Relaxed structures: Sr8AuAs5

One point defect at a time was put into Sr8AuAs5: Au-on-As antisite (site 1 of 2); As vacancy (site 2 of 2); As interstitial. The perfect cell has 28 atoms. Its lattice was held, and the atoms relaxed.

Sr8AuAs5 (I-4), relaxed in r2SCAN:
{"group": "I-4", "cell": {"a": 9.52, "c": 9.44}, "sites": [["As", "2c", 0, 0.5, 0.25], ["As", "8g", 0.1338, 0.2521, 0.6299], ["Au", "2a", 0, 0, 0], ["Sr", "8g", 0.0694, 0.1894, 0.3166], ["Sr", "8g", 0.0731, 0.3308, 0.9436]]}

Sr8AuAs5 (I-4), relaxed in PBEsol:
{"group": "I-4", "cell": {"a": 9.401, "c": 9.322}, "sites": [["As", "2c", 0, 0.5, 0.25], ["As", "8g", 0.1327, 0.2519, 0.6299], ["Au", "2a", 0, 0, 0], ["Sr", "8g", 0.0701, 0.1878, 0.3154], ["Sr", "8g", 0.073, 0.3304, 0.9447]]}

A neutral Au-on-As antisite (site 1 of 2) in Sr8AuAs5 (I-4), 28-atom cell, spin-polarized, relaxed in r2SCAN:
{"group": "P-4", "cell": {"a": 9.52, "c": 9.44}, "sites": [["As", "1b", 0, 0, 0.5], ["As", "4h", 0.1414, 0.7484, 0.8794], ["As", "4h", 0.2587, 0.3645, 0.6335], ["Au", "1c", 0.5, 0.5, 0], ["Au", "2g", 0, 0.5, 0.2551], ["Sr", "4h", 0.0626, 0.6879, 0.5668], ["Sr", "4h", 0.0694, 0.8218, 0.1944], ["Sr", "4h", 0.1751, 0.4256, 0.9397], ["Sr", "4h", 0.321, 0.4229, 0.3192]]}

A neutral Au-on-As antisite (site 1 of 2) in Sr8AuAs5 (I-4), 28-atom cell, spin-polarized, relaxed in PBEsol (doubtful):
{"group": "P-4", "cell": {"a": 9.401, "c": 9.322}, "sites": [["As", "1b", 0, 0, 0.5], ["As", "4h", 0.1378, 0.7473, 0.8814], ["As", "4h", 0.2548, 0.3668, 0.6276], ["Au", "1c", 0.5, 0.5, 0], ["Au", "2g", 0, 0.5, 0.2518], ["Sr", "4h", 0.0675, 0.6867, 0.5656], ["Sr", "4h", 0.0699, 0.8244, 0.1961], ["Sr", "4h", 0.1774, 0.4252, 0.9386], ["Sr", "4h", 0.3244, 0.4252, 0.3136]]}

A neutral As vacancy (site 2 of 2) in Sr8AuAs5 (I-4), 28-atom cell, spin-polarized, relaxed in r2SCAN:
27
Lattice="0 0 9.4396 -9.5204 0 0 0 -9.5204 0" pbc="T T T"
Au -9.423 -0.189 0.054
Sr -8.957 -6.596 0.471
Sr -0.735 -3.223 0.481
As -2.396 -6.022 1.238
Sr -5.397 -6.63 1.783
Sr -4.022 -3.001 1.787
As -4.781 -0.061 2.357
Sr -1.832 -8.876 2.983
Sr -7.753 -0.543 3.004
As -8.25 -7.03 3.458
As -1.163 -2.403 3.455
Sr -1.653 -5.436 4.206
Sr -7.894 -4.023 4.208
Au -4.811 -4.705 4.599
Sr -4.115 -1.668 5.248
Sr -5.391 -7.823 5.309
As -2.375 -8.306 5.948
As -7.129 -1.2 5.945
Sr -8.855 -7.704 6.418
Sr -0.654 -1.772 6.478
As -9.514 -4.752 7.107
Sr -3.026 -5.436 7.68
Sr -6.564 -4.029 7.692
As -6.06 -7.057 8.259
As -3.554 -2.378 8.257
Sr -3.03 -8.853 8.925
Sr -6.312 -0.553 8.859

A neutral As vacancy (site 2 of 2) in Sr8AuAs5 (I-4), 28-atom cell, spin-polarized, relaxed in PBEsol:
27
Lattice="0 0 9.3224 -9.4011 0 0 0 -9.4011 0" pbc="T T T"
Au -9.34 -0.157 0.047
Sr -8.813 -6.502 0.462
Sr -0.721 -3.171 0.475
As -2.349 -5.954 1.206
Sr -5.315 -6.555 1.771
Sr -3.991 -2.986 1.772
As -4.727 -0.07 2.329
Sr -1.8 -8.761 2.933
Sr -7.679 -0.539 2.967
As -8.135 -6.933 3.419
As -1.162 -2.371 3.417
Sr -1.627 -5.372 4.147
Sr -7.796 -3.962 4.172
Au -4.75 -4.665 4.562
Sr -5.338 -7.74 5.222
Sr -4.053 -1.641 5.18
As -2.345 -8.191 5.872
As -7.043 -1.182 5.875
Sr -8.734 -7.616 6.351
Sr -0.66 -1.74 6.408
As -9.387 -4.689 7.015
Sr -2.979 -5.379 7.575
Sr -6.459 -3.969 7.575
As -5.956 -6.963 8.149
As -3.522 -2.357 8.154
Sr -3.005 -8.748 8.818
Sr -6.262 -0.549 8.769

A neutral As interstitial in Sr8AuAs5 (I-4), 28-atom cell, relaxed in r2SCAN:
29
Lattice="0 0 9.4396 -9.5204 0 0 0 -9.5204 0" pbc="T T T"
As -9.448 -0.118 0.432
Sr -8.849 -6.528 0.556
Sr -0.553 -3.127 0.663
As -7.007 -3.505 1.328
As -2.364 -5.975 1.406
Sr -5.414 -6.466 1.804
Sr -3.983 -2.976 1.83
As -4.68 -9.511 2.51
Sr -1.656 -8.884 2.978
Sr -7.652 -0.586 3.011
As -8.058 -6.992 3.495
As -1.195 -2.418 3.646
Sr -1.482 -5.423 4.298
Sr -7.776 -3.974 4.267
Au -4.658 -4.778 4.807
Sr -5.252 -7.907 5.249
Sr -3.958 -1.669 5.327
As -2.297 -8.184 5.91
As -7.001 -1.243 5.955
Sr -8.396 -7.528 6.354
Sr -0.512 -1.834 6.579
As -9.384 -4.751 7.211
Sr -2.835 -5.515 7.841
Sr -6.392 -4.083 7.797
Au -0.956 -8.599 7.941
As -5.871 -7.137 8.24
As -3.493 -2.465 8.264
Sr -6.595 -0.673 8.932
Sr -3.463 -8.972 9.203

A neutral As interstitial in Sr8AuAs5 (I-4), 28-atom cell, relaxed in PBEsol:
29
Lattice="0 0 9.3224 -9.4011 0 0 0 -9.4011 0" pbc="T T T"
As -9.326 -0.133 0.444
Sr -8.7 -6.427 0.543
Sr -0.563 -3.103 0.648
As -6.932 -3.474 1.301
As -2.316 -5.905 1.376
Sr -5.329 -6.386 1.789
Sr -3.939 -2.953 1.817
As -4.626 0 2.486
Sr -1.637 -8.755 2.932
Sr -7.57 -0.589 2.983
As -7.957 -6.908 3.44
As -1.164 -2.375 3.6
Sr -1.464 -5.35 4.248
Sr -7.675 -3.927 4.219
Au -4.597 -4.724 4.735
Sr -5.183 -7.804 5.179
Sr -3.91 -1.656 5.251
As -2.261 -8.095 5.833
As -6.915 -1.221 5.892
Sr -8.285 -7.456 6.264
Sr -0.523 -1.771 6.52
As -9.27 -4.69 7.11
Sr -2.813 -5.457 7.725
Sr -6.305 -4.027 7.679
Au -0.948 -8.405 7.895
As -5.799 -7.047 8.14
As -3.454 -2.448 8.16
Sr -6.514 -0.674 8.84
Sr -3.436 -8.884 9.077
